Sc2AlN3 (Pmmm)

Sc2AlN3 was modelled from Sc2InN3 (Pmmm; itself made from ScN by substitution) by replacing In by Al.

HSE06: hybrid DFT (our DFT code), gave the structure
r2SCAN: meta-GGA DFT (our DFT code), relaxed for itself
PBEsol+SOC: plane-wave DFT (our DFT code), at the HSE06 geometry
PET-OMat-S: machine-learned potential, relaxed for itself

Computing times, on virtual CPUs of a shared AMD EPYC server
Method | k-points | One run
HSE06 (our DFT code) | 8×6×3 | 61 s on 2 CPUs
HSE06 (VASP) | 5×4×2 | not given
r2SCAN (our DFT code) | 8×6×3 | 30 s on 1 CPU
PBEsol+SOC (our DFT code) | 8×6×3 | 60 s on 1 CPU
LAK (VASP) | 8×6×3 | not given
MGGAC (VASP) | 8×6×3 | not given
RS-DDH (our DFT code) | 4×3×2 | 35 s on 1 CPU
PET-OMat-S | n/a | under 1 s on 1 CPU
One run is the wall time to compute the 12-atom cell from scratch, at fixed geometry with those k-points, plus any analysis of its bands, orbitals and charges, which differs between methods. One run of RS-DDH (our DFT code) leaves out the run for its permittivity. Semilocal runs correct the energies, forces and stresses of HSE06 (VASP) for a coarse k-mesh, and a single run's time leaves them out.

{"space_group": "Pmmm (No. 47)", "abc_angstrom": [3.075, 4.393, 9.225], "angles": [90, 90, 90], "sites": [["N", "2r", 0, 0.5, 0.3204], ["N", "2s", 0.5, 0, 0.1647], ["N", "1e", 0, 0.5, 0], ["N", "1d", 0.5, 0, 0.5], ["Sc", "2q", 0, 0, 0.3277], ["Sc", "1a", 0, 0, 0], ["Sc", "1h", 0.5, 0.5, 0.5], ["Al", "2t", 0.5, 0.5, 0.1634]]}

Sc has 6 N at 2.15 to 2.26 Å; Al has 6 N at 2.11 to 2.20 Å.

At 0 K, PBEsol in the program VASP finds no imaginary vibration at the zone centre, though r2SCAN finds it unstable, with imaginary vibration at the zone centre (down to 30i cm⁻¹).

Band gap (eV): HSE06 gives 1.47, r2SCAN gives 0.80, PBEsol+SOC gives 0.31
Formation energy (eV/atom): HSE06 gives −1.718, r2SCAN gives −1.814, PET-OMat-S gives −1.620
Volume per atom (Å³): HSE06 gives 10.39, r2SCAN gives 10.45, PET-OMat-S gives 10.64
Bulk modulus (GPa): PET-OMat-S gives 208
Harmonic-mean electron mass (m_e): r2SCAN gives 0.275, PBEsol+SOC gives 0.187
Harmonic-mean hole mass (m_e): r2SCAN gives 0.36, PBEsol+SOC gives 0.31

In HSE06 the gap is direct; the valence edge is mainly N p; the conduction edge is mainly Sc d.